Relaxed structures: In

In pure In, one In atom in 27 was replaced by Ga, Cd or Hg. All runs used one cell of 27 atoms, in which the atoms and the lattice relaxed.

In (Fm-3m), relaxed in LDA:
{"group": "Fm-3m", "cell": {"a": 4.616}, "sites": [["In", "4a", 0, 0, 0]]}

Ga substituting for In in In (Fm-3m), 1 in 27, relaxed in LDA:
{"group": "Fm-3m", "cell": {"a": 13.801}, "sites": [["Ga", "4a", 0, 0, 0], ["In", "24e", 0, 0, 0.3335], ["In", "32f", 0.1666, 0.1666, 0.3334], ["In", "48h", 0, 0.1644, 0.1644]]}

Cd substituting for In in In (Fm-3m), 1 in 27, relaxed in LDA:
{"group": "Fm-3m", "cell": {"a": 13.825}, "sites": [["Cd", "4a", 0, 0, 0], ["In", "24e", 0, 0, 0.3335], ["In", "32f", 0.1667, 0.1667, 0.3333], ["In", "48h", 0, 0.1655, 0.1655]]}

Hg substituting for In in In (Fm-3m), 1 in 27, relaxed in LDA:
{"group": "Fm-3m", "cell": {"a": 13.83}, "sites": [["Hg", "4a", 0, 0, 0], ["In", "24e", 0, 0, 0.3333], ["In", "32f", 0.1667, 0.1667, 0.3333], ["In", "48h", 0, 0.1659, 0.1659]]}
